Relaxed structures: GaP

In strained GaP, one Ga atom in 18 was replaced by Si, Zn or Sn. All runs used one cell of 36 atoms, in which the atoms and the lattice normal to the strained plane relaxed.

GaP (P3m1), under +0.75% of biaxial strain in the (0001) plane, relaxed in PBE (VASP):
{"group": "P3m1", "cell": {"a": 3.909, "c": 6.374}, "sites": [["Ga", "1b", "1/3", "2/3", 0.5008], ["Ga", "1c", "2/3", "1/3", 0.0007], ["P", "1b", "1/3", "2/3", 0.1253], ["P", "1c", "2/3", "1/3", 0.6252]]}

Si substituting for Ga in GaP (P3m1), under +0.75% of biaxial strain in the (0001) plane, 1 in 18, spin-polarized, relaxed in PBE (VASP):
{"group": "R3m", "cell": {"a": 11.728, "c": 18.968}, "sites": [["Ga", "3a", 0, 0, 0.0561], ["Ga", "3a", 0, 0, 0.3896], ["Ga", "9b", 0.2205, 0.1102, 0.8887], ["Ga", "9b", 0.2216, 0.4432, 0.2243], ["Ga", "9b", 0.2217, 0.1108, 0.2227], ["Ga", "18c", 0.0013, 0.3344, 0.7222], ["P", "3a", 0, 0, 0.2641], ["P", "3a", 0, 0, 0.602], ["P", "3a", 0, 0, 0.9304], ["P", "9b", 0.2155, 0.1078, 0.7615], ["P", "9b", 0.2213, 0.1106, 0.4315], ["P", "9b", 0.2217, 0.1109, 0.0971], ["P", "18c", 0.0003, 0.3325, 0.9298], ["Si", "3a", 0, 0, 0.7238]]}

Zn substituting for Ga in GaP (P3m1), under +0.75% of biaxial strain in the (0001) plane, 1 in 18, relaxed in PBE (VASP):
{"group": "R3m", "cell": {"a": 11.728, "c": 19.109}, "sites": [["Ga", "3a", 0, 0, 0.0555], ["Ga", "3a", 0, 0, 0.3894], ["Ga", "9b", 0.2197, 0.1098, 0.5554], ["Ga", "9b", 0.2216, 0.4431, 0.555], ["Ga", "9b", 0.2221, 0.4441, 0.8891], ["Ga", "18c", 0.0022, 0.334, 0.3897], ["P", "3a", 0, 0, 0.2639], ["P", "3a", 0, 0, 0.598], ["P", "3a", 0, 0, 0.9303], ["P", "9b", 0.2212, 0.1106, 0.7641], ["P", "9b", 0.222, 0.4439, 0.7638], ["P", "9b", 0.222, 0.444, 0.097], ["P", "18c", 0.0007, 0.3337, 0.2643], ["Zn", "3a", 0, 0, 0.7222]]}

Sn substituting for Ga in GaP (P3m1), under +0.75% of biaxial strain in the (0001) plane, 1 in 18, relaxed in PBE (VASP):
{"group": "R3m", "cell": {"a": 11.728, "c": 19.142}, "sites": [["Ga", "3a", 0, 0, 0.0555], ["Ga", "3a", 0, 0, 0.3889], ["Ga", "9b", 0.2206, 0.4411, 0.2215], ["Ga", "9b", 0.2212, 0.4424, 0.5582], ["Ga", "9b", 0.2217, 0.1108, 0.2225], ["Ga", "18c", 0.0012, 0.3371, 0.722], ["P", "3a", 0, 0, 0.2637], ["P", "3a", 0, 0, 0.5904], ["P", "3a", 0, 0, 0.9297], ["P", "9b", 0.2148, 0.4297, 0.4332], ["P", "9b", 0.2221, 0.111, 0.097], ["P", "9b", 0.2222, 0.4444, 0.0969], ["P", "18c", 0, 0.3325, 0.2641], ["Sn", "3a", 0, 0, 0.7238]]}
